Orthorhombic VMo2Si6 from first principles

VMo2Si6 was modelled from VW2Si6 (Fmmm; itself made from WSi2 by substitution) by replacing W by Mo.

How was it computed?
The geometry is from PBE (GPAW, 550 eV cutoff) under symmetry constraints. Values from the machine-learned potential SevenNet-l3i5 follow a separate relaxation.

Computing times, on virtual CPUs of a shared server
Method | k-points | One run
PBE (GPAW) | 9×9×9 | 2.5 min on 8 CPUs
SevenNet-l3i5 | n/a | under 1 s on 1 CPU
One run is the wall time to compute the 9-atom cell from scratch, at fixed geometry with those k-points, plus any analysis of its bands, orbitals and charges, which differs between methods.

The density of states is a broadened average over interpolated bands, and can be 20% or more from the value at the Fermi level itself.

Where are the atoms?
The crystal is orthorhombic (Fmmm). Its primitive cell in POSCAR format:
VMo2Si6
1.0
2.264 3.9319 0
-2.264 3.9319 0
2.264 0 6.7796
Si V Mo
6 1 2
Direct
0.3336 0.3336 0
0.6664 0.6664 0
0.6704 0.0002 0.3298
0.9998 0.3296 0.3298
0.0002 0.6704 0.6702
0.3296 0.9998 0.6702
0 0 0
0.3331 0.6669 0.3338
0.6669 0.3331 0.6662

What does the calculation predict?
Property | Method and value
Formation energy (eV/atom) | PBE gives −0.457, SevenNet-l3i5 gives −0.478
Volume per atom (Å³) | PBE gives 13.41, SevenNet-l3i5 gives 13.38
Bulk modulus (GPa) | SevenNet-l3i5 gives 201
Density of states at E_F (states/eV per atom) | PBE gives 0.36

It has no band gap in PBE, and the states at the Fermi level are mainly V d and Mo d.

What is known of its stability?
At 0 K, SevenNet-l3i5 finds no imaginary vibration in a supercell of 72 atoms.